Relaxed structures: IrPtGe2

Films of IrPtGe2 with (010) faces were cut to different thicknesses. Each has the bulk's composition, and bare surfaces. Indices refer to the conventional cell of the ordered crystal (P21/m). The in-plane lattice was held at the bulk's, and all atoms relaxed.

IrPtGe2 (P21/m), relaxed in r2SCAN:
{"group": "P2_1/m", "cell": {"a": 5.54, "b": 3.69, "c": 6.248, "beta": 90.48}, "sites": [["Ge", "2e", 0.1774, 0.25, 0.4182], ["Ge", "2e", 0.298, 0.75, 0.9134], ["Ir", "2e", 0.0023, 0.75, 0.2014], ["Pt", "2e", 0.4986, 0.25, 0.7047]]}

IrPtGe2 (P21/m), relaxed in PBEsol:
{"group": "P2_1/m", "cell": {"a": 5.516, "b": 3.687, "c": 6.199, "beta": 90.44}, "sites": [["Ge", "2e", 0.1763, 0.25, 0.4167], ["Ge", "2e", 0.3005, 0.75, 0.9118], ["Ir", "2e", 0.0002, 0.25, 0.8008], ["Pt", "2e", 0.4985, 0.75, 0.2985]]}

The (010) surface of IrPtGe2 (P21/m), 3.7 Å film, relaxed in r2SCAN:
8
Lattice="6.2475 -0.002 0 -0.0446 5.5392 0 0 0 14.8432" pbc="T T F"
Ge 3.115 1.345 6.147
Ge 6.211 4.203 6.116
Ir 1.557 -0.001 7.428
Ir 4.691 -0.001 7.416
Pt 1.527 2.769 7.41
Pt 4.676 2.768 7.433
Ge -0.008 1.334 8.727
Ge 3.088 4.192 8.696

The (010) surface of IrPtGe2 (P21/m), 3.7 Å film, relaxed in PBEsol:
8
Lattice="6.1992 -0.0001 0 -0.0426 5.5152 0 0 0 14.8432" pbc="T T F"
Ge 3.091 1.338 6.124
Ge 6.165 4.186 6.103
Ir 1.546 0 7.428
Ir 4.653 0 7.416
Pt 1.519 2.757 7.411
Pt 4.638 2.758 7.432
Ge -0.009 1.33 8.74
Ge 3.066 4.177 8.719

The (010) surface of IrPtGe2 (P21/m), 5.5 Å film, relaxed in r2SCAN:
12
Lattice="6.2475 -0.002 0 -0.0446 5.5392 0 0 0 16.6864" pbc="T T F"
Ge 0.423 3.921 6.466
Ir 4.901 0.033 6.573
Ge 2.712 1.019 6.562
Pt 4.476 2.808 6.601
Ge 5.654 1.525 8.343
Pt 1.687 2.738 8.343
Ge 3.636 4.448 8.343
Ir 1.291 5.503 8.343
Ir 4.901 0.033 10.114
Ge 2.712 1.019 10.125
Pt 4.476 2.808 10.085
Ge 0.423 3.921 10.221

The (010) surface of IrPtGe2 (P21/m), 5.5 Å film, relaxed in PBEsol:
12
Lattice="6.1992 -0.0001 0 -0.0426 5.5152 0 0 0 16.6864" pbc="T T F"
Ge 0.438 3.888 6.462
Ir 4.877 0.04 6.574
Ge 2.676 1.01 6.553
Pt 4.425 2.806 6.597
Ge 5.606 1.546 8.343
Pt 1.697 2.715 8.343
Ge 3.612 4.44 8.343
Ir 1.264 5.468 8.343
Ir 4.877 0.04 10.112
Ge 2.676 1.01 10.133
Pt 4.425 2.806 10.089
Ge 0.438 3.888 10.225

The (010) surface of IrPtGe2 (P21/m), 7.4 Å film, relaxed in r2SCAN:
16
Lattice="6.2475 -0.002 0 -0.0446 5.5392 0 0 0 18.5296" pbc="T T F"
Ge 0.413 3.97 6.33
Ge 2.792 1.053 6.498
Ir 4.982 0.123 6.685
Pt 4.508 2.882 6.737
Pt 1.736 2.779 8.123
Ir 1.333 0.023 8.189
Ge 3.629 4.528 8.384
Ge 5.681 1.603 8.484
Ge 0.522 3.934 10.046
Ge 2.574 1.01 10.145
Ir 4.87 5.514 10.341
Pt 4.467 2.759 10.406
Pt 1.695 2.655 11.793
Ir 1.221 5.414 11.844
Ge 3.411 4.484 12.031
Ge 5.79 1.568 12.199

The (010) surface of IrPtGe2 (P21/m), 7.4 Å film, relaxed in PBEsol:
16
Lattice="6.1992 -0.0001 0 -0.0426 5.5152 0 0 0 18.5296" pbc="T T F"
Ge 0.418 3.902 6.336
Ge 2.755 1 6.473
Ir 4.957 0.103 6.687
Pt 4.444 2.85 6.731
Pt 1.748 2.735 8.133
Ir 1.263 5.509 8.19
Ge 3.611 4.499 8.406
Ge 5.63 1.607 8.486
Ge 0.527 3.908 10.043
Ge 2.545 1.016 10.123
Ir 4.894 0.006 10.34
Pt 4.409 2.78 10.396
Pt 1.713 2.665 11.798
Ir 1.2 5.412 11.843
Ge 3.402 4.515 12.056
Ge 5.738 1.613 12.193
